Relaxed structures: HfTiSi2

The amount of Zr in strained HfTiSi2 was varied, by putting it in place of one Hf atom in cells of 32 and 16 atoms. In each cell the atoms and the lattice normal to the strained plane relaxed.

HfTiSi2 (P21/m), under +3% of biaxial strain in the (100) plane (on the ordered crystal's own axes), relaxed in PBE (VASP):
{"group": "P2_1/m", "cell": {"a": 5.056, "b": 3.83, "c": 6.963, "beta": 91.0}, "sites": [["Hf", "2e", 0.1319, 0.75, 0.1833], ["Si", "2e", 0.1526, 0.25, 0.4643], ["Si", "2e", 0.3595, 0.25, 0.9547], ["Ti", "2e", 0.3687, 0.75, 0.6827]]}

Zr substituting for Hf in HfTiSi2 (P21/m), under +3% of biaxial strain in the (100) plane (on the ordered crystal's own axes), 12.5% Zr, relaxed in PBE (VASP):
32
Lattice="0 -6.8736 -5.062 0 -7.0529 5.065 -7.6609 -0.0896 5.0635" pbc="T T T"
Si -0.958 -6.615 -1.819
Si -0.957 -10.182 -0.769
Si -0.963 -3.224 -0.771
Hf -2.872 -8.227 -0.666
Hf -0.959 -12.66 0.671
Hf -4.787 -5.697 0.669
Hf -0.959 -5.701 0.667
Si -2.873 -10.708 0.773
Si -2.873 -3.745 0.772
Si -6.703 -7.308 1.831
Si -2.875 -7.31 1.821
Si -2.87 -0.347 1.82
Ti -4.786 -9.21 1.875
Ti -0.963 -9.206 1.867
Ti -4.783 -2.243 1.865
Ti -0.96 -2.247 1.874
Si -4.783 -13.664 3.241
Ti -6.703 -11.774 3.198
Ti -2.874 -11.773 3.196
Si -4.788 -6.705 3.245
Si -0.963 -6.701 3.24
Ti -6.703 -4.809 3.199
Ti -2.872 -4.809 3.194
Si -4.789 -10.272 4.294
Si -4.782 -3.314 4.292
Hf -6.703 -8.316 4.4
Hf -2.873 -8.316 4.397
Zr -6.703 -1.352 4.397
Hf -4.786 -5.791 5.731
Si -6.703 -10.795 5.841
Si -6.703 -3.838 5.837
Si -6.703 -7.397 6.883

Zr substituting for Hf in HfTiSi2 (P21/m), under +3% of biaxial strain in the (100) plane (on the ordered crystal's own axes), 25% Zr, relaxed in PBE (VASP):
16
Lattice="3.8304 0.0912 -5.0709 3.8304 -0.0912 5.0709 3.8304 -6.9632 0.0036" pbc="T T T"
Hf 6.702 -5.608 -4.399
Si 4.788 -0.253 -3.241
Ti 4.788 -4.721 -1.871
Ti 8.619 -4.713 -1.869
Si 6.708 -6.609 -1.822
Si 2.88 -3.224 -0.771
Si 6.697 -3.224 -0.771
Hf 4.788 -1.263 -0.668
Hf 6.704 -5.699 0.671
Si 4.788 -3.745 0.778
Si 8.619 -3.747 0.775
Si 4.788 -0.347 1.819
Ti 2.871 -2.249 1.874
Ti 6.705 -2.249 1.874
Si 6.698 -6.7 3.248
Zr 4.788 -1.354 4.402
